Relaxed structures: Al4HfZrC5

In Al4HfZrC5, one Al atom in 12 (site 1 of 4) was replaced by Ga, Sn or Hg. All runs used one cell of 33 atoms, in which the atoms and the lattice relaxed.

Ga substituting for Al (site 1 of 4) in Al4HfZrC5 (Cm), 1 in 12, relaxed in PBE:
33
Lattice="5.0142 -2.8948 -0.0002 -0.0001 -5.7898 0.0002 -1.6707 -0.9646 -13.7412" pbc="T T T"
Al 0.001 -5.789 -12.827
Al 3.344 -5.789 -12.827
Ga 1.672 -2.894 -12.75
C 3.364 -7.707 -12.466
C 1.672 -4.849 -12.466
C -0.02 -1.917 -12.466
Al 3.353 -7.713 -10.502
Al 1.672 -4.837 -10.502
Al -0.01 -1.924 -10.502
C 0 -5.79 -9.609
C 3.343 -5.789 -9.609
C 1.672 -2.895 -9.618
Zr 1.671 -6.756 -8.207
Zr 0.002 -3.859 -8.207
Zr 3.342 -3.859 -8.207
C 3.343 -7.719 -6.843
C 1.672 -4.825 -6.844
C 0 -1.93 -6.844
Hf 0.002 -5.79 -5.524
Hf 3.343 -5.788 -5.524
Hf 1.67 -2.895 -5.524
C 1.669 -6.753 -4.137
C 0.003 -3.858 -4.137
C 3.343 -3.863 -4.138
Al 3.343 -7.719 -3.257
Al 1.672 -4.825 -3.23
Al 0 -1.93 -3.23
C 3.343 -7.72 -1.319
C 1.671 -4.825 -1.268
C 0 -1.93 -1.268
Al 1.682 -6.761 -0.958
Al -0.011 -3.866 -0.958
Al 3.343 -3.847 -0.958

Sn substituting for Al (site 1 of 4) in Al4HfZrC5 (Cm), 1 in 12, relaxed in PBE:
33
Lattice="5.0412 -2.9105 -0.0001 0 -5.821 0.0001 -1.6798 -0.9698 -13.8075" pbc="T T T"
Al 0.001 -5.821 -12.928
Al 3.361 -5.821 -12.928
Sn 1.681 -2.91 -12.788
C 3.469 -7.699 -12.478
C 1.681 -4.975 -12.478
C -0.107 -1.878 -12.478
Al 3.409 -7.733 -10.495
Al 1.681 -4.906 -10.495
Al -0.048 -1.912 -10.495
C 1.681 -2.91 -9.679
C 0 -5.821 -9.612
C 3.361 -5.821 -9.612
Zr 1.681 -6.795 -8.213
Zr 0.004 -3.879 -8.213
Zr 3.357 -3.878 -8.213
C 3.362 -7.76 -6.854
C 1.681 -4.852 -6.854
C -0.001 -1.939 -6.854
Hf 0.001 -5.822 -5.554
Hf 3.361 -5.82 -5.554
Hf 1.68 -2.911 -5.557
C 1.68 -6.79 -4.131
C 0.001 -3.88 -4.131
C 3.361 -3.882 -4.131
Al 3.361 -7.761 -3.299
Al 1.681 -4.85 -3.285
Al 0.001 -1.94 -3.285
C 3.361 -7.761 -1.329
C 1.681 -4.851 -1.304
C 0 -1.94 -1.304
Al 1.667 -6.783 -1.098
Al 0.014 -3.873 -1.098
Al 3.361 -3.896 -1.098

Hg substituting for Al (site 1 of 4) in Al4HfZrC5 (Cm), 1 in 12, relaxed in PBE:
33
Lattice="5.0372 -2.9079 -0.0001 -0.0002 -5.8163 0.0001 -1.6789 -0.9693 -13.9348" pbc="T T T"
Al 0 -5.816 -13.112
Al 3.359 -5.816 -13.112
Hg 1.68 -2.908 -12.793
C 1.679 -5.045 -12.554
C -1.506 -4.747 -12.554
C -0.172 -1.839 -12.554
Al 3.405 -7.728 -10.585
Al 1.679 -4.901 -10.585
Al -0.047 -1.912 -10.585
C 0 -5.816 -9.669
C 3.358 -5.816 -9.669
C 1.679 -2.908 -9.688
Zr 1.678 -6.792 -8.291
Zr 0.006 -3.874 -8.291
Zr 3.352 -3.875 -8.291
C 3.36 -7.754 -6.918
C 1.679 -4.849 -6.921
C -0.002 -1.938 -6.921
Hf 0.005 -5.819 -5.616
Hf 3.358 -5.81 -5.616
Hf 1.674 -2.911 -5.614
C 1.668 -6.78 -4.214
C 0.011 -3.871 -4.215
C 3.358 -3.89 -4.214
Al 3.358 -7.755 -3.395
Al 1.679 -4.847 -3.308
Al 0 -1.939 -3.308
C 3.358 -7.755 -1.477
C 1.679 -4.847 -1.311
C 0 -1.939 -1.311
Al 1.713 -6.806 -1.078
Al -0.035 -3.898 -1.077
Al 3.358 -3.837 -1.078
